Monoclinic Gd2Zn2P3 from first principles

The starting structure is that of Eu2Zn2P3 (C2/m), with Eu replaced by Gd.

Method
VASP relaxed the atoms and the lattice in PBE+U, with PBE PAW potentials (P, Zn, Gd), a 520 eV cutoff, Gaussian smearing of 0.1 eV, U = 6 eV on Gd f and 7×7×7 k-points along the computed cell's own vectors. The spins are collinear and spin–orbit coupling is left out, so no moment has an orbital part. An atom's moment is the part within a sphere round it, so the atoms' moments needn't add up to the cell's. In a test, a search of spin orders like the one below ended with antiparallel spins for three in four known antiferromagnets, and with parallel ones for seven in eight ferromagnets.

Computing times, on virtual CPUs of a shared server
Method | k-points | Work | Runs | Total CPU time
PBE+U (VASP) | 7×7×7 | 1 cell of 14 atoms, relaxed | 6 | 56 h
A total includes any relaxation, mostly from another method's geometry, and further runs for band edges, spin states, other properties or references, whose cells and meshes can differ.

The PBE+U formation energy is against the pure elements, each relaxed by the same method, and has no fitted corrections. In a test on known compounds, such values lay typically 0.05 eV per atom from measured enthalpies, and over 0.18 in one case of ten. It doesn't show whether the crystal is stable against other compounds.

Structure
The crystal is monoclinic, C2/m (No. 12), with a = 14.579 Å, b = 3.931 Å, c = 11.663 Å, β = 123.5°. These and the sites are of the conventional cell, and the computed one has 14 atoms.

Element | Site | Position | Spin moment in PBE+U (μB)
P | 4i | 0.0892, 0, 0.1503 | −0.05
P | 4i | 0.1641, 0, 0.8183 | −0.03
P | 4i | 0.3901, 0, 0.5299 | −0.02
Zn | 4i | 0.0475, 0, 0.3228 | 0.01
Zn | 4i | 0.4034, 0, 0.3285 | 0.02
Gd | 4i | 0.2672, 0, 0.6594 | 6.96
Gd | 4i | 0.4017, 0, 0.0422 | 7.01

Results
Property | Method and value
Net spin moment of the 14-atom cell | PBE+U gives 29.65 μB
Formation energy | PBE+U gives −0.874 eV/atom
Volume | PBE+U gives 19.90 Å³ per atom

In PBE+U the state given has parallel spins, and no gap or one of under 0.1 eV. Its spins started with sizes of 7 μB on Gd. The crystal was first relaxed from a start with parallel spins, and two other patterns of signs were then tried at that geometry. The first state is the one given. The nearest other had antiparallel spins that cancel, and lay 15 meV per atom of Gd above it. An order that wasn't tried may lie lower. The relaxation kept the symmetry of the atoms and their starting spins. Any distortions of under 0.02 Å were then averaged out.